Relaxed structures: YSc2Al2N5

In YSc2Al2N5, a fraction x of the Y atoms was replaced by In. Every composition used one cell of 20 atoms with 2 of these sites, and the atoms and the lattice relaxed.

InSc2Al2N5 (C2/m), relaxed in PBE (VASP):
{"group": "C2/m", "cell": {"a": 10.397, "b": 3.098, "c": 7.575, "beta": 119.18}, "sites": [["Al", "4i", 0.2027, 0, 0.3066], ["In", "2c", 0, 0, 0.5], ["N", "2a", 0, 0, 0], ["N", "4i", 0.1183, 0.5, 0.4002], ["N", "4i", 0.2091, 0, 0.7975], ["Sc", "4i", 0.098, 0.5, 0.8992]]}
